Relaxed structures: In3TiSn2O6

The Ti and Sn atoms of In3TiSn2O6 were arranged in different patterns on the sites that they share. All patterns used one cell of 24 atoms with 6 of these sites, and the atoms and the lattice relaxed.

In3TiSn2O6 (C2/m), C2/m order with 67% unlike pairs, spin-polarized, relaxed in r2SCAN:
{"group": "C2/m", "cell": {"a": 5.74, "b": 9.641, "c": 6.854, "beta": 106.03}, "sites": [["In", "2b", 0, 0.5, 0], ["In", "4g", 0, 0.1662, 0], ["O", "4i", 0.0922, 0, 0.7999], ["O", "8j", 0.1233, 0.3376, 0.8465], ["Sn", "4h", 0, 0.3379, 0.5], ["Ti", "2c", 0, 0, 0.5]]}

In3TiSn2O6 (C2/m), C2/m order with 67% unlike pairs, spin-polarized, relaxed in PBEsol:
{"group": "C2/m", "cell": {"a": 5.692, "b": 9.697, "c": 6.853, "beta": 106.03}, "sites": [["In", "2b", 0, 0.5, 0], ["In", "4g", 0, 0.1662, 0], ["O", "4i", 0.0906, 0, 0.796], ["O", "8j", 0.1222, 0.3375, 0.846], ["Sn", "4h", 0, 0.3364, 0.5], ["Ti", "2c", 0, 0, 0.5]]}

In3TiSn2O6 (C2/m), C2/m order with 56% unlike pairs, relaxed in r2SCAN:
{"group": "C2/m", "cell": {"a": 13.323, "b": 9.684, "c": 5.644, "beta": 98.17}, "sites": [["In", "4i", 0.2367, 0, 0.2439], ["In", "8j", 0.2493, 0.333, 0.2513], ["O", "4i", 0.1677, 0, 0.5597], ["O", "4i", 0.1782, 0.5, 0.048], ["O", "8j", 0.1494, 0.1748, 0.045], ["O", "8j", 0.1745, 0.3362, 0.569], ["Sn", "2b", 0, 0.5, 0], ["Sn", "2c", 0, 0, 0.5], ["Sn", "4h", 0, 0.3264, 0.5], ["Ti", "4g", 0, 0.1725, 0]]}

In3TiSn2O6 (C2/m), C2/m order with 56% unlike pairs, relaxed in PBEsol:
{"group": "C2/m", "cell": {"a": 13.323, "b": 9.696, "c": 5.631, "beta": 98.25}, "sites": [["In", "4i", 0.2359, 0, 0.2435], ["In", "8j", 0.2486, 0.333, 0.2514], ["O", "4i", 0.1676, 0, 0.5604], ["O", "4i", 0.1781, 0.5, 0.0469], ["O", "8j", 0.1475, 0.1748, 0.0436], ["O", "8j", 0.1744, 0.3361, 0.5704], ["Sn", "2b", 0, 0.5, 0], ["Sn", "2c", 0, 0, 0.5], ["Sn", "4h", 0, 0.324, 0.5], ["Ti", "4g", 0, 0.1687, 0]]}

In3TiSn2O6 (C2/c), spin-polarized, relaxed in PBEsol:
{"group": "C2/c", "cell": {"a": 13.294, "b": 9.726, "c": 5.674, "beta": 97.87}, "sites": [["In", "4d", 0.25, 0.25, 0.5], ["In", "8f", 0.2397, 0.4162, 0.992], ["O", "8f", 0.1457, 0.4131, 0.2969], ["O", "8f", 0.171, 0.241, 0.8045], ["O", "8f", 0.1793, 0.0775, 0.3149], ["Sn", "4e", 0, 0.086, 0.25], ["Sn", "4e", 0, 0.2705, 0.75], ["Ti", "4e", 0, 0.4059, 0.25]]}
